Relaxed structures: Cs2LiSbCl6

One point defect at a time was put into Cs2LiSbCl6: Cl vacancy (next to 2 Sb); H interstitial. The perfect cell has 30 atoms. Its lattice was held, and the atoms relaxed.

Cs2LiSbCl6 (P4/mmm), relaxed in PBEsol (VASP):
{"group": "P4/mmm", "cell": {"a": 7.366, "c": 5.259}, "sites": [["Cl", "1b", 0, 0, 0.5], ["Cl", "1d", 0.5, 0.5, 0.5], ["Cl", "4j", 0.2506, 0.2506, 0], ["Cs", "2e", 0, 0.5, 0.5], ["Li", "1a", 0, 0, 0], ["Sb", "1c", 0.5, 0.5, 0]]}

A neutral H interstitial in Cs2LiSbCl6 (P4/mmm), 30-atom cell, relaxed in PBEsol (VASP):
31
Lattice="-5.2591 -5.2083 -5.2083 -5.2591 -5.2083 5.2083 -5.2591 10.4165 0" pbc="T T T"
Cl -10.518 0 -2.652
Cs -7.887 2.625 -2.656
Cl -10.503 5.188 -2.641
Cs -7.875 -2.438 -2.542
Cl -4.891 0.002 -2.549
H -2.63 0 -1.157
Cl -7.889 -5.208 -0.176
Cl -13.05 -0.07 -0.116
Li -15.37 -0.046 -0.115
Li -10.518 0 -0.068
Li -5.667 0.046 -0.115
Cl -7.986 0.07 -0.116
Sb -5.259 5.208 -0.052
Cl -10.542 -7.903 -0.04
Cl -13.141 -5.184 0.01
Sb -10.493 -5.236 -0.031
Sb -5.284 -5.181 -0.031
Cl -10.49 -2.632 -0.048
Cl -5.235 -2.513 -0.04
Cl -10.546 2.632 -0.048
Cl -5.186 2.567 -0.041
Cl -7.895 5.184 0.01
Cl -5.333 7.85 -0.041
Cl -2.63 0 0.148
Cs -7.898 -2.354 2.381
Cs -13.139 2.354 2.381
Cl -10.518 0 2.506
Cl -5.275 0.02 2.567
Cs -7.89 2.583 2.552
Cl -5.627 -5.21 2.659
Cs -7.902 7.646 2.666
